Crystal record: Sc6IrRh3Sn2 (I4mm)

This crystal was derived from Sc3Ir2Sn (P4/mmm) by replacing 75% of the Ir by Rh in an ordered pattern.

How was it computed?
The geometry is from r2SCAN (VASP, 450 eV cutoff) under symmetry constraints. Values from PBEsol (Quantum ESPRESSO) and the machine-learned potential SevenNet-0 follow a separate relaxation.

Computing times, on virtual CPUs of a shared Intel Xeon server
Method | k-points | One run
r2SCAN (VASP) | 8×8×8 | not given
PBEsol (Quantum ESPRESSO) | 8×8×8 | 9.1 min on 16 CPUs
SevenNet-0 | n/a | under 1 s on 1 CPU
One run is the wall time to compute the 12-atom cell from scratch, at fixed geometry with those k-points, plus any analysis of its bands, orbitals and charges, which differs between methods.

The density of states is a broadened average over interpolated bands, and can be 20% or more from the value at the Fermi level itself.

Where are the atoms?
The crystal is tetragonal (I4mm). Its primitive cell in POSCAR format:
Sc6IrRh3Sn2
1.0
-3.1653 3.1653 0
-3.1653 -3.1653 0
3.1653 0 11.2436
Sc Sn Rh Ir
6 2 3 1
Direct
0.0001 0.0001 0.0001
0.5001 0.5001 0.0001
0.1475 0.1475 0.295
0.6475 0.6475 0.295
0.3525 0.3525 0.7049
0.8525 0.8525 0.7049
0.2501 0.7501 0.5002
0.7495 0.2495 0.499
0.0752 0.5752 0.1503
0.5752 0.0752 0.1504
0.4255 0.9255 0.851
0.9245 0.4245 0.849

What does the calculation predict?
Property | Method and value
Formation energy (eV/atom) | r2SCAN gives −0.926, PBEsol gives −0.879, SevenNet-0 gives −0.929
Volume per atom (Å³) | r2SCAN gives 18.78, PBEsol gives 18.18, SevenNet-0 gives 18.96
Bulk modulus (GPa) | SevenNet-0 gives 119
Density of states within 0.4 eV of E_F (states/eV per atom) | r2SCAN gives 0.46, PBEsol gives 0.51

It has no band gap in r2SCAN.

What is known of its stability?
At 0 K, SevenNet-0 finds no imaginary vibration in a supercell of 48 atoms.